Computed properties of SrSiO3 (Cmcm)

SrSiO3 was modelled from BaCO3 (P21/m) by replacing Ba by Sr, then replacing C by Si.

We optimised the atoms and lattice with plane-wave PBEsol in our DFT code, keeping the symmetry. We then ran the hybrid HSE06 (our DFT code) on the result. For comparison we relaxed it with the machine-learned potential SevenNet-0+D3(BJ) and r2SCAN (our DFT code).

Computing times, on virtual CPUs of a shared AMD EPYC server
Method | k-points | One run
PBEsol (our DFT code) | 7×6×5 | 40 s on 1 CPU
r2SCAN (our DFT code) | 7×6×5 | 29 s on 1 CPU
TASK (VASP) | 7×6×5 | not given
CAM-B3LYP (our DFT code) | 4×3×3 | 40 s on 1 CPU
HSE06 (our DFT code) | 4×3×3 | 37 s on 1 CPU
HSE06+BSE (VASP) | 7×6×5 | not given
SevenNet-0+D3(BJ) | n/a | under 1 s on 1 CPU
One run is the wall time to compute the 10-atom cell from scratch, at fixed geometry with those k-points, plus any analysis of its bands, orbitals and charges, which differs between methods. The time of a method with +BSE in its name includes its semilocal bands and screening, but not the run whose gap it borrows.

The cell's proportions changed by 75% as it relaxed.

data_SrSiO3
_symmetry_space_group_name_H-M 'Cmcm'
_symmetry_Int_Tables_number 63
_cell_length_a 3.043
_cell_length_b 13.372
_cell_length_c 6.31
_cell_angle_alpha 90
_cell_angle_beta 90
_cell_angle_gamma 90
loop_
_atom_site_label
_atom_site_fract_x
_atom_site_fract_y
_atom_site_fract_z
Si1 0 0.5808 0.25
O1 0 0.017 0.25
O2 0 0.6506 0.0415
Sr1 0 0.1804 0.75

Property | PBEsol | HSE06 | SevenNet-0+D3(BJ) | r2SCAN
Band gap (eV) | 3.58 | 5.38 | n/a | 4.37
Formation energy (eV/atom) | −2.865 | n/a | −2.923 | −3.027
Volume per atom (Å³) | 12.84 | n/a | 12.98 | 12.95
Mean static permittivity | 8.7 | n/a | n/a | 8.1
Bulk modulus (GPa) | 96 | n/a | 93 | 101
Harmonic-mean electron mass (m_e) | 0.478 | n/a | n/a | 0.492
Harmonic-mean hole mass (m_e) | 2.26 | n/a | n/a | 2.32

In PBEsol the gap is indirect; the valence edge is mainly O p. CAM-B3LYP typically makes a semiconductor's gap 2.5 eV too wide. The hybrid CAM-B3LYP in our DFT code disagrees on the band gap, giving 8.66 eV. Excitons were added by the Bethe-Salpeter equation (HSE06+BSE, in VASP), on r2SCAN bands moved rigidly to the gap of HSE06. In tests, such excitons' binding energies lay 10 to 90% above those of published calculations. The ions are held still. In a polar crystal their screening weakens the real binding, at times severalfold if it is well under 1 eV. The equation's k-mesh and limited bands can put its refractive index 5% off, or 10% near the absorption edge. HSE06's gap is often 1 to 3 eV too narrow in a wide-gap crystal, and about 1 eV in a thin film, which puts the excitons too low by as much, and an index up to 15% too high. In HSE06+BSE, the lowest direct exciton's binding energy is 0.88 eV, the lowest bright exciton's energy is 4.98 eV and the mean refractive index at 589 nm is 1.78. The binding energy counts from the smallest direct gap, and that exciton is dark or weak.

A sample of this composition has been made, with a cell that fits P21/c (Machida et al., 1982).

At 0 K, PBEsol finds no imaginary vibration at the zone centre.